Orthorhombic Gd2Co3Zn9 from first principles

The starting structure is that of Nd2Co3Ga9 (Cmcm), with Nd replaced by Gd, and Ga replaced by Zn.

Method
VASP relaxed the atoms and the lattice in PBE+U, with PBE PAW potentials (Co, Zn, Gd), a 520 eV cutoff, Gaussian smearing of 0.1 eV, U = 6 eV on Gd f and 4×4×3 k-points along the computed cell's own vectors. The spins are collinear and spin–orbit coupling is left out, so no moment has an orbital part. An atom's moment is the part within a sphere round it, so the atoms' moments needn't add up to the cell's. In a test, such moments on V to Ni lay typically 0.2 to 0.4 μB from measured ordered moments. In a test, a search of spin orders like the one below ended with antiparallel spins for three in four known antiferromagnets, and with parallel ones for seven in eight ferromagnets.

Computing times, on virtual CPUs of a shared server
Method | k-points | Work | Runs | Total CPU time
PBE+U (VASP) | 4×4×3 | 1 cell of 28 atoms, relaxed | 5 | 58 h
A total includes any relaxation, mostly from another method's geometry, and further runs for band edges, spin states, other properties or references, whose cells and meshes can differ.

The PBE+U formation energy is against the pure elements, each relaxed by the same method, and has no fitted corrections. In a test on known compounds, such values lay typically 0.05 eV per atom from measured enthalpies, and over 0.18 in one case of ten. It doesn't show whether the crystal is stable against other compounds.

Results
Net spin moment of the 28-atom cell: PBE+U gives 25.33 μB
Formation energy: PBE+U gives −0.165 eV/atom
Volume: PBE+U gives 15.99 Å³ per atom

In PBE+U the state given has antiparallel spins that don't cancel, and no gap or one of under 0.1 eV. Its spins started with sizes of 2.5 μB on Co and 7 μB on Gd. The crystal was first relaxed from a start with the spin of Gd opposed to those of the 3d metals, and two other patterns of signs were then tried at that geometry. The first state is the one given. The nearest other had parallel spins, with a net moment of 32.12 μB for this cell, and lay 5 meV per atom of Co or Gd above it. So small a difference leaves the true order open. The relaxation kept the symmetry of the atoms and their starting spins. Any distortions of under 0.02 Å were then averaged out.

Structure
The crystal is orthorhombic, Cmcm (No. 63), with a = 12.526 Å, b = 7.764 Å, c = 9.207 Å. These and the sites are of the conventional cell, and the computed one has 28 atoms.

Element | Site | Position | Spin moment in PBE+U (μB)
Co | 4a | 0, 0, 0 | −0.94
Co | 8e | 0.3158, 0, 0 | −0.57
Zn | 16h | 0.3368, 0.3150, 0.0746 | 0.01
Zn | 8f | 0, 0.3423, 0.0380 | 0.01
Zn | 4c | 0, 0.1389, 3/4 | 0.00
Zn | 8g | 0.3891, 0.0380, 1/4 | 0.00
Gd | 8g | 0.1565, 0.1525, 1/4 | 6.95